Relaxed structures: ScGaAl2N4

In ScGaAl2N4, one Al atom in 8 (site 2 of 2) was replaced by Si or Cd. All runs used one cell of 32 atoms, in which the atoms and the lattice relaxed.

ScGaAl2N4 (Pm), relaxed in PBEsol (VASP):
{"group": "Pm", "cell": {"a": 5.099, "b": 3.222, "c": 5.631, "beta": 90.53}, "sites": [["Al", "1b", 0.0007, 0.5, 0.84], ["Al", "1b", 0.5063, 0.5, 0.1641], ["Ga", "1a", 0.0031, 0, 0.3273], ["N", "1a", 0.095, 0, 0.6732], ["N", "1a", 0.6195, 0, 0.3121], ["N", "1b", 0.1313, 0.5, 0.1615], ["N", "1b", 0.6325, 0.5, 0.855], ["Sc", "1a", 0.5116, 0, 0.6668]]}

Si substituting for Al (site 2 of 2) in ScGaAl2N4 (Pm), 1 in 8, spin-polarized, relaxed in PBEsol (VASP):
32
Lattice="-5.127 0 -5.6022 5.1333 0 -5.6082 5.1302 -6.4113 -0.003" pbc="T T T"
N 0.683 -1.598 -10.302
N 3.205 -3.186 -9.462
Ga 5.155 -6.391 -9.386
Sc 2.54 -6.322 -7.506
Sc 2.54 -3.295 -7.506
N 0.401 -3.144 -7.457
N 5.649 -6.298 -7.385
N 5.649 -3.319 -7.385
Sc 2.691 -0.015 -7.44
Al 0.016 -4.808 -6.54
Si 5.15 -4.808 -6.508
Al 5.099 -1.657 -6.493
Al -0.032 -1.549 -6.49
N 3.431 -4.808 -6.376
N 3.229 -1.671 -6.423
N -1.901 -1.535 -6.42
N 5.797 -4.808 -4.814
N 0.717 -4.808 -4.74
Al 2.632 -4.808 -4.683
Al 7.732 -4.808 -4.654
Al -2.533 -1.586 -4.684
N 0.68 -1.608 -4.697
Al 2.597 -1.619 -4.687
N 3.202 -0.02 -3.857
N 3.176 -6.404 -3.848
Ga 0.022 -3.226 -3.778
N 3.176 -3.213 -3.848
Ga 5.124 -3.192 -3.788
Ga -0.006 -0.014 -3.785
N 0.398 -0.061 -1.852
Sc 2.688 -3.191 -1.835
N 3.274 -4.808 -0.783

Cd substituting for Al (site 2 of 2) in ScGaAl2N4 (Pm), 1 in 8, spin-polarized, relaxed in PBEsol (VASP):
32
Lattice="-5.0559 0 -5.6879 5.115 0 -5.7438 5.0854 -6.5183 -0.028" pbc="T T T"
N 0.722 -1.672 -10.546
N 3.218 -3.232 -9.672
Ga 0.088 -0.053 -9.599
Sc 2.589 -3.237 -7.665
N 0.613 -0.235 -7.742
Sc -2.497 -0.022 -7.637
Sc 2.696 -0.015 -7.632
N 0.46 -3.272 -7.547
Cd 5.232 -4.889 -6.678
Al 5.122 -1.612 -6.664
Al 0.037 -4.889 -6.605
N 3.007 -4.889 -6.576
N 3.243 -1.664 -6.56
Al 0.036 -1.647 -6.636
N -1.842 -1.595 -6.532
N 0.656 -4.889 -4.773
Al 2.572 -4.889 -4.768
Al 7.731 -4.889 -4.776
Al -2.479 -1.618 -4.777
N 0.693 -1.587 -4.83
Al 2.606 -1.641 -4.805
N 5.856 -4.889 -4.536
N 3.164 -6.513 -3.956
N 3.164 -3.265 -3.956
N 3.188 -0.027 -3.956
Ga 0.059 -3.206 -3.883
Ga 5.115 -3.251 -3.834
Ga 0.03 -0.008 -3.806
N 0.583 -3.024 -2.026
N 5.516 -6.506 -1.859
Sc 2.667 -3.244 -1.916
N 3.184 -4.889 -0.813
